Crystal record: SnGe4Pb (P3m1)

SnGe4Pb was modelled from SnGe4Si (P3m1; itself made from Ge by substitution) by replacing Si by Pb.

Method
We optimised the atoms and lattice with plane-wave r2SCAN in VASP, keeping the symmetry. For comparison we relaxed it with the machine-learned potential PET-OMat-S.

Computing times, on virtual CPUs of a shared server
Method | k-points | One run
r2SCAN (VASP) | 10×10×4 | not given
r2SCAN (GPAW) | 10×10×4 | 2.4 min on 4 CPUs
rSCAN (GPAW) | 10×10×4 | 4.3 min on 2 CPUs
PET-OMat-S | n/a | under 1 s on 1 CPU
One run is the wall time to compute the 6-atom cell from scratch, at fixed geometry with those k-points, plus any analysis of its bands, orbitals and charges, which differs between methods.

The density of states is a broadened average over interpolated bands, and can be 20% or more from the value at the Fermi level itself.

Structure
The crystal is trigonal (P3m1). Its primitive cell in POSCAR format:
SnGe4Pb
1.0
4.2771 0 0
-2.1385 3.7041 0
0 0 10.5291
Pb Ge Sn
1 4 1
Direct
0.3333 0.6667 0.4123
0 0 0.0114
0.6667 0.3333 0.082
0.6667 0.3333 0.3153
0.3333 0.6667 0.6711
0 0 0.7579

Stability
At 0 K, local-orbital PBE in the program SIESTA finds no imaginary vibration at the zone centre. In r2SCAN it is unstable against its elements.

Properties
Formation energy (eV/atom): r2SCAN gives 0.135, PET-OMat-S gives 0.136
Volume per atom (Å³): r2SCAN gives 27.80, PET-OMat-S gives 29.18
Bulk modulus (GPa): PET-OMat-S gives 44
Density of states at E_F (states/eV per atom): r2SCAN gives 0.09
Shear modulus (GPa): PET-OMat-S gives 25
Debye temperature from elasticity (K): PET-OMat-S gives 221
Highest phonon at Γ (cm⁻¹): PET-OMat-S gives 239

It has no band gap in r2SCAN.